Relaxed structures: TaPt2Ni

In TaPt2Ni, every Ta atom was replaced by Ti, Nb or W. Each began in the structure of TaPt2Ni, and the atoms and the lattice relaxed within its symmetry.

TaPt2Ni (I-4m2), relaxed in N12 (VASP):
{"group": "I-4m2", "cell": {"a": 3.82, "c": 7.877}, "sites": [["Ni", "2d", 0, 0.5, 0.75], ["Pt", "2b", 0, 0, 0.5], ["Pt", "2c", 0, 0.5, 0.25], ["Ta", "2a", 0, 0, 0]]}

TaPt2Ni (I-4m2), relaxed in LDA (VASP):
{"group": "I-4m2", "cell": {"a": 3.8, "c": 7.823}, "sites": [["Ni", "2d", 0, 0.5, 0.75], ["Pt", "2b", 0, 0, 0.5], ["Pt", "2c", 0, 0.5, 0.25], ["Ta", "2a", 0, 0, 0]]}

TaPt2Ni (I-4m2), relaxed in r2SCAN+SOC (our DFT code):
{"group": "I-4m2", "cell": {"a": 3.831, "c": 7.905}, "sites": [["Ni", "2d", 0, 0.5, 0.75], ["Pt", "2b", 0, 0, 0.5], ["Pt", "2c", 0, 0.5, 0.25], ["Ta", "2a", 0, 0, 0]]}

TaPt2Ni (I-4m2), relaxed in HSE06 (our DFT code):
{"group": "I-4m2", "cell": {"a": 3.818, "c": 7.916}, "sites": [["Ni", "2d", 0, 0.5, 0.75], ["Pt", "2b", 0, 0, 0.5], ["Pt", "2c", 0, 0.5, 0.25], ["Ta", "2a", 0, 0, 0]]}

TiPt2Ni (I-4m2), relaxed in r2SCAN (our DFT code):
{"group": "I-4m2", "cell": {"a": 3.769, "c": 7.877}, "sites": [["Ni", "2d", 0, 0.5, 0.75], ["Pt", "2b", 0, 0, 0.5], ["Pt", "2c", 0, 0.5, 0.25], ["Ti", "2a", 0, 0, 0]]}

TiPt2Ni (I-4m2), relaxed in PBEsol (our DFT code):
{"group": "I-4m2", "cell": {"a": 3.756, "c": 7.808}, "sites": [["Ni", "2d", 0, 0.5, 0.75], ["Pt", "2b", 0, 0, 0.5], ["Pt", "2c", 0, 0.5, 0.25], ["Ti", "2a", 0, 0, 0]]}

TiPt2Ni (I-4m2), relaxed in N12 (VASP):
{"group": "I-4m2", "cell": {"a": 3.762, "c": 7.812}, "sites": [["Ni", "2d", 0, 0.5, 0.75], ["Pt", "2b", 0, 0, 0.5], ["Pt", "2c", 0, 0.5, 0.25], ["Ti", "2a", 0, 0, 0]]}

TiPt2Ni (I-4m2), relaxed in LDA (VASP):
{"group": "I-4m2", "cell": {"a": 3.733, "c": 7.761}, "sites": [["Ni", "2d", 0, 0.5, 0.75], ["Pt", "2b", 0, 0, 0.5], ["Pt", "2c", 0, 0.5, 0.25], ["Ti", "2a", 0, 0, 0]]}

TiPt2Ni (I-4m2), relaxed in HSE06 (our DFT code):
{"group": "I-4m2", "cell": {"a": 3.75, "c": 7.902}, "sites": [["Ni", "2d", 0, 0.5, 0.75], ["Pt", "2b", 0, 0, 0.5], ["Pt", "2c", 0, 0.5, 0.25], ["Ti", "2a", 0, 0, 0]]}

NbPt2Ni (I-4m2), relaxed in PBEsol (our DFT code):
{"group": "I-4m2", "cell": {"a": 3.82, "c": 7.864}, "sites": [["Nb", "2a", 0, 0, 0], ["Ni", "2d", 0, 0.5, 0.75], ["Pt", "2b", 0, 0, 0.5], ["Pt", "2c", 0, 0.5, 0.25]]}

NbPt2Ni (I-4m2), relaxed in N12 (VASP):
{"group": "I-4m2", "cell": {"a": 3.823, "c": 7.885}, "sites": [["Nb", "2a", 0, 0, 0], ["Ni", "2d", 0, 0.5, 0.75], ["Pt", "2b", 0, 0, 0.5], ["Pt", "2c", 0, 0.5, 0.25]]}

NbPt2Ni (I-4m2), relaxed in LDA (VASP):
{"group": "I-4m2", "cell": {"a": 3.809, "c": 7.828}, "sites": [["Nb", "2a", 0, 0, 0], ["Ni", "2d", 0, 0.5, 0.75], ["Pt", "2b", 0, 0, 0.5], ["Pt", "2c", 0, 0.5, 0.25]]}

NbPt2Ni (I-4m2), relaxed in HSE06 (our DFT code):
{"group": "I-4m2", "cell": {"a": 3.818, "c": 7.907}, "sites": [["Nb", "2a", 0, 0, 0], ["Ni", "2d", 0, 0.5, 0.75], ["Pt", "2b", 0, 0, 0.5], ["Pt", "2c", 0, 0.5, 0.25]]}

WPt2Ni (I-4m2), relaxed in PBEsol (our DFT code):
{"group": "I-4m2", "cell": {"a": 3.779, "c": 7.814}, "sites": [["Ni", "2d", 0, 0.5, 0.75], ["Pt", "2b", 0, 0, 0.5], ["Pt", "2c", 0, 0.5, 0.25], ["W", "2a", 0, 0, 0]]}

WPt2Ni (I-4m2), relaxed in N12 (VASP):
{"group": "I-4m2", "cell": {"a": 3.78, "c": 7.839}, "sites": [["Ni", "2d", 0, 0.5, 0.75], ["Pt", "2b", 0, 0, 0.5], ["Pt", "2c", 0, 0.5, 0.25], ["W", "2a", 0, 0, 0]]}

WPt2Ni (I-4m2), relaxed in LDA (VASP):
{"group": "I-4m2", "cell": {"a": 3.756, "c": 7.78}, "sites": [["Ni", "2d", 0, 0.5, 0.75], ["Pt", "2b", 0, 0, 0.5], ["Pt", "2c", 0, 0.5, 0.25], ["W", "2a", 0, 0, 0]]}

WPt2Ni (I-4m2), relaxed in r2SCAN+SOC (our DFT code):
{"group": "I-4m2", "cell": {"a": 3.79, "c": 7.858}, "sites": [["Ni", "2d", 0, 0.5, 0.75], ["Pt", "2b", 0, 0, 0.5], ["Pt", "2c", 0, 0.5, 0.25], ["W", "2a", 0, 0, 0]]}

WPt2Ni (I-4m2), relaxed in HSE06 (our DFT code):
{"group": "I-4m2", "cell": {"a": 3.773, "c": 7.859}, "sites": [["Ni", "2d", 0, 0.5, 0.75], ["Pt", "2b", 0, 0, 0.5], ["Pt", "2c", 0, 0.5, 0.25], ["W", "2a", 0, 0, 0]]}

WPt2Ni (I-4m2), held on the lattice of TaPt2Ni, spin-polarized, relaxed in r2SCAN (our DFT code):
{"group": "I-4m2", "cell": {"a": 3.831, "c": 7.914}, "sites": [["Ni", "2d", 0, 0.5, 0.75], ["Pt", "2b", 0, 0, 0.5], ["Pt", "2c", 0, 0.5, 0.25], ["W", "2a", 0, 0, 0]]}

WPt2Ni (I-4m2), held on the lattice of TaPt2Ni, spin-polarized, relaxed in PBEsol (our DFT code):
{"group": "I-4m2", "cell": {"a": 3.819, "c": 7.864}, "sites": [["Ni", "2d", 0, 0.5, 0.75], ["Pt", "2b", 0, 0, 0.5], ["Pt", "2c", 0, 0.5, 0.25], ["W", "2a", 0, 0, 0]]}

WPt2Ni (I-4m2), held on the lattice of TaPt2Ni, spin-polarized, relaxed in N12 (VASP):
{"group": "I-4m2", "cell": {"a": 3.82, "c": 7.877}, "sites": [["Ni", "2d", 0, 0.5, 0.75], ["Pt", "2b", 0, 0, 0.5], ["Pt", "2c", 0, 0.5, 0.25], ["W", "2a", 0, 0, 0]]}

WPt2Ni (I-4m2), held on the lattice of TaPt2Ni, spin-polarized, relaxed in LDA (VASP):
{"group": "I-4m2", "cell": {"a": 3.8, "c": 7.823}, "sites": [["Ni", "2d", 0, 0.5, 0.75], ["Pt", "2b", 0, 0, 0.5], ["Pt", "2c", 0, 0.5, 0.25], ["W", "2a", 0, 0, 0]]}

WPt2Ni (I-4m2), held on the lattice of TaPt2Ni, spin-polarized, relaxed in HSE06 (our DFT code) (doubtful):
{"group": "I-4m2", "cell": {"a": 3.818, "c": 7.915}, "sites": [["Ni", "2d", 0, 0.5, 0.75], ["Pt", "2b", 0, 0, 0.5], ["Pt", "2c", 0, 0.5, 0.25], ["W", "2a", 0, 0, 0]]}
